Crystal record: SnGeSb2Se5 (Cm)

SnGeSb2Se5 was derived from SnGeSb2Te5 (Cm; itself made from Ge2Sb2Te5 by substitution) by replacing Te by Se.

Method
PBE: plane-wave DFT (VASP), gave the structure
MACE-MPA-0: machine-learned potential, relaxed for itself

Computing times, on virtual CPUs of a shared server
Method | k-points | One run
PBE (VASP) | 5×5×4 | 4.5 min on 1 CPU
r2SCAN (VASP) | 5×5×4 | 2.6 min on 12 CPUs
HSE06 (VASP) | 3×3×2 | 6.9 min on 6 CPUs
MACE-MPA-0 | n/a | under 1 s on 1 CPU
One run is the wall time to compute the 9-atom cell from scratch, at fixed geometry with those k-points, plus any analysis of its bands, orbitals and charges, which differs between methods.

Structure
{"space_group": "Cm (No. 8)", "abc_angstrom": [13.235, 5.825, 9.389], "angles": [90, 134.65, 90], "sites": [["Ge", "2a", 0.2826, 0, 0.202], ["Sn", "2a", 0.5015, 0, 0.0179], ["Sb", "2a", 0.1078, 0, 0.4243], ["Sb", "2a", 0.9072, 0, 0.5903], ["Se", "2a", 0.3842, 0, 0.5714], ["Se", "2a", 0.1896, 0, 0.7761], ["Se", "2a", 0.0183, 0, 0.0052], ["Se", "2a", 0.8047, 0, 0.2143], ["Se", "2a", 0.6042, 0, 0.3984]]}

Sn has 6 Se at 2.79 to 3.29 Å; Ge has 6 Se at 2.56 to 3.26 Å; Sb has 6 Se at 2.66 to 3.22 Å.

Properties
Property | PBE | MACE-MPA-0
Formation energy (eV/atom) | −0.262 | −0.259
Volume per atom (Å³) | 28.61 | 28.94

It has no band gap in PBE.

Stability
At 0 K, MACE-MPA-0 finds it unstable, with imaginary vibration at the zone centre (down to 75i cm⁻¹).